Relaxed structures: Ge9Si7

One point defect at a time was put into Ge9Si7: Si vacancy (site 4 of 7); Ge vacancy (site 6 of 9). The perfect cell has 32 atoms. Its lattice was held, and the atoms relaxed.

Ge9Si7 (Pmm2), relaxed in r2SCAN:
{"group": "Pmm2", "cell": {"a": 3.935, "b": 3.936, "c": 22.239}, "sites": [["Ge", "1a", 0, 0, 0.2483], ["Ge", "1a", 0, 0, 0.497], ["Ge", "1b", 0, 0.5, 0.1836], ["Ge", "1b", 0, 0.5, 0.691], ["Ge", "1b", 0, 0.5, 0.9393], ["Ge", "1c", 0.5, 0, 0.313], ["Ge", "1c", 0.5, 0, 0.5618], ["Ge", "1c", 0.5, 0, 0.8151], ["Ge", "1d", 0.5, 0.5, 0.6262], ["Si", "1a", 0, 0, 0.0017], ["Si", "1a", 0, 0, 0.7529], ["Si", "1b", 0, 0.5, 0.4348], ["Si", "1c", 0.5, 0, 0.0616], ["Si", "1d", 0.5, 0.5, 0.1215], ["Si", "1d", 0.5, 0.5, 0.3751], ["Si", "1d", 0.5, 0.5, 0.8772]]}

Ge9Si7 (Pmm2), relaxed in PBEsol:
{"group": "Pmm2", "cell": {"a": 3.933, "b": 3.934, "c": 22.208}, "sites": [["Ge", "1a", 0, 0, 0.313], ["Ge", "1a", 0, 0, 0.5617], ["Ge", "1a", 0, 0, 0.8153], ["Ge", "1b", 0, 0.5, 0.6263], ["Ge", "1c", 0.5, 0, 0.2482], ["Ge", "1c", 0.5, 0, 0.4968], ["Ge", "1d", 0.5, 0.5, 0.1834], ["Ge", "1d", 0.5, 0.5, 0.6912], ["Ge", "1d", 0.5, 0.5, 0.9394], ["Si", "1a", 0, 0, 0.0615], ["Si", "1b", 0, 0.5, 0.1213], ["Si", "1b", 0, 0.5, 0.3751], ["Si", "1b", 0, 0.5, 0.8774], ["Si", "1c", 0.5, 0, 0.0018], ["Si", "1c", 0.5, 0, 0.7531], ["Si", "1d", 0.5, 0.5, 0.4347]]}

A neutral Si vacancy (site 4 of 7) in Ge9Si7 (Pmm2), 32-atom cell, relaxed in r2SCAN:
31
Lattice="-3.9364 3.9353 0 3.9364 3.9353 0 0 -3.9353 -22.239" pbc="T T T"
Ge -2.013 -0.002 -20.906
Ge 1.913 -0.002 -20.908
Si -1.964 1.967 -19.503
Si 1.973 1.966 -19.503
Ge 0.024 -1.979 -18.096
Ge 0.024 1.976 -18.096
Si 0.078 -0.002 -16.703
Si 0.079 3.934 -16.666
Ge -1.843 -0.002 -15.279
Ge 2.042 -0.002 -15.281
Ge -1.784 1.982 -13.786
Ge 2.152 1.95 -13.786
Ge -3.739 1.732 -12.274
Ge 0.198 2.201 -12.274
Ge 0.699 -0.002 -11.476
Ge 0.704 3.934 -10.145
Si -1.754 3.934 -9.646
Si -2.289 1.899 -8.561
Si 1.648 2.033 -8.561
Ge -0.295 1.876 -7.143
Ge -0.295 5.992 -7.143
Ge -0.238 3.934 -5.736
Ge -0.188 -0.002 -5.589
Ge -2.124 3.934 -4.183
Ge 1.744 3.934 -4.213
Si -2.106 1.958 -2.791
Si 1.831 1.974 -2.791
Si -0.117 1.956 -1.434
Si -0.117 5.911 -1.434
Si -0.072 3.934 -0.088
Si 3.869 3.934 -0.071

A neutral Si vacancy (site 4 of 7) in Ge9Si7 (Pmm2), 32-atom cell, relaxed in PBEsol:
31
Lattice="-3.9339 3.9326 0 3.9339 3.9326 0 0 -3.9326 -22.2076" pbc="T T T"
Ge -2.013 -0.002 -20.877
Ge 1.903 -0.002 -20.883
Si -1.967 1.968 -19.473
Si 1.967 1.962 -19.473
Ge 0.019 -1.985 -18.065
Ge 0.019 1.981 -18.065
Si 0.07 -0.002 -16.68
Si 0.082 3.931 -16.622
Ge 2.028 -0.002 -15.258
Ge -1.837 -0.002 -15.233
Ge 2.122 1.934 -13.735
Ge -1.812 1.996 -13.735
Ge -3.764 1.676 -12.211
Ge 0.17 2.253 -12.211
Ge 0.795 -0.002 -11.563
Ge 0.752 3.931 -10.066
Si -1.708 3.931 -9.654
Si -2.288 1.908 -8.568
Si 1.646 2.021 -8.568
Ge -0.299 1.867 -7.152
Ge -0.299 5.995 -7.152
Ge -0.24 3.931 -5.757
Ge -0.186 -0.002 -5.582
Ge -2.114 3.931 -4.182
Ge 1.732 3.931 -4.218
Si -2.107 1.955 -2.792
Si 1.827 1.975 -2.792
Si -0.121 1.951 -1.438
Si -0.121 5.911 -1.438
Si -0.076 3.931 -0.099
Si 3.864 3.931 -0.071
